Relaxed structures: IrSi

In IrSi, one Si atom in 16 was replaced by Al, Ga or As. All runs used one cell of 32 atoms, in which the atoms and the lattice relaxed.

Al substituting for Si in IrSi (Pnma), 1 in 16, relaxed in PBE (VASP):
32
Lattice="-5.619 0 -6.3863 5.622 0 -6.3889 5.6205 -6.4124 -0.0013" pbc="T T T"
Ir -0.02 -0.776 -11.467
Ir 2.799 -3.999 -10.92
Si 6.699 -5.611 -9.972
Si 1.036 -2.382 -9.934
Si 4.576 -4.038 -9.212
Si -1.045 -0.771 -9.211
Ir 2.804 -5.611 -8.322
Ir 8.463 -5.611 -8.264
Ir 2.825 -2.484 -8.251
Ir 5.675 -5.611 -7.733
Ir 5.635 -2.452 -7.705
Ir 0.014 -2.358 -7.704
Si 7.416 -3.994 -6.786
Si 1.796 -0.816 -6.785
Si 1.772 -4.046 -6.747
Si -3.848 -0.763 -6.745
Al 3.872 -5.611 -5.984
Si 9.457 -5.611 -6.022
Si -1.779 -2.382 -6.012
Si 3.841 -2.427 -6.013
Ir -0.022 -4.033 -5.08
Ir 5.621 -3.902 -5.067
Ir 0.001 -0.907 -5.066
Ir 2.798 -0.81 -4.532
Ir 2.773 -3.951 -4.447
Ir -2.847 -0.858 -4.446
Si 6.607 -5.611 -3.639
Si 1.035 -2.427 -3.546
Si 4.596 -3.985 -2.805
Si -1.024 -0.825 -2.804
Ir 2.823 -2.326 -1.864
Ir 5.624 -5.611 -1.338

Ga substituting for Si in IrSi (Pnma), 1 in 16, relaxed in PBE (VASP):
32
Lattice="-5.6177 0 -6.3803 5.6167 0 -6.3794 5.6172 -6.4428 0.0004" pbc="T T T"
Ir -0.023 -0.767 -11.459
Ir 2.794 -4.023 -10.916
Si 6.714 -5.637 -9.969
Si 1.03 -2.384 -9.917
Si 4.564 -4.067 -9.205
Si -1.053 -0.766 -9.205
Ir 2.788 -5.637 -8.333
Ir 8.457 -5.637 -8.254
Ir 2.82 -2.511 -8.238
Ir 5.678 -5.637 -7.73
Ir 5.629 -2.488 -7.694
Ir 0.012 -2.344 -7.694
Si 7.411 -4.013 -6.782
Si 1.793 -0.819 -6.783
Si 1.767 -4.065 -6.741
Si -3.85 -0.767 -6.741
Si 9.451 -5.637 -6.014
Si -1.781 -2.403 -6.007
Si 3.836 -2.43 -6.006
Ga 3.88 -5.637 -5.95
Ir -0.023 -4.065 -5.079
Ir 5.62 -3.891 -5.046
Ir 0.003 -0.941 -5.046
Ir 2.794 -0.809 -4.536
Ir 2.768 -3.927 -4.423
Ir -2.85 -0.905 -4.423
Si 6.586 -5.637 -3.646
Si 1.031 -2.448 -3.537
Si 4.595 -3.992 -2.787
Si -1.022 -0.84 -2.788
Ir 2.821 -2.322 -1.858
Ir 5.617 -5.637 -1.34

As substituting for Si in IrSi (Pnma), 1 in 16, relaxed in PBE (VASP):
32
Lattice="-5.549 0 -6.2434 5.5533 0 -6.2472 5.5512 -6.7398 -0.0019" pbc="T T T"
Ir 0.004 -0.812 -11.226
Ir 2.776 -4.208 -10.667
Si 6.598 -5.897 -9.8
Si 1.002 -2.497 -9.773
Si 4.539 -4.237 -8.971
Si -1.013 -0.818 -8.969
Ir 2.758 -5.897 -8.108
Ir 8.335 -5.897 -8.099
Ir 2.794 -2.559 -8.085
Ir 5.569 -5.897 -7.539
Ir 5.567 -2.592 -7.526
Ir 0.016 -2.463 -7.524
Si 1.729 -4.188 -6.687
Si 7.332 -4.213 -6.682
Si -3.822 -0.867 -6.685
Si 1.781 -0.842 -6.68
As 3.771 -5.897 -5.752
Si 9.339 -5.897 -5.826
Si -1.759 -2.559 -5.847
Si 3.792 -2.496 -5.849
Ir 0.001 -4.243 -4.98
Ir 5.567 -4.143 -4.936
Ir 0.015 -0.912 -4.934
Ir 2.771 -4.087 -4.364
Ir -2.781 -0.968 -4.362
Ir 2.774 -0.847 -4.422
Si 6.53 -5.897 -3.569
Si 1 -2.558 -3.528
Si 4.559 -4.182 -2.677
Si -0.992 -0.873 -2.675
Ir 2.792 -2.496 -1.84
Ir 5.541 -5.897 -1.299
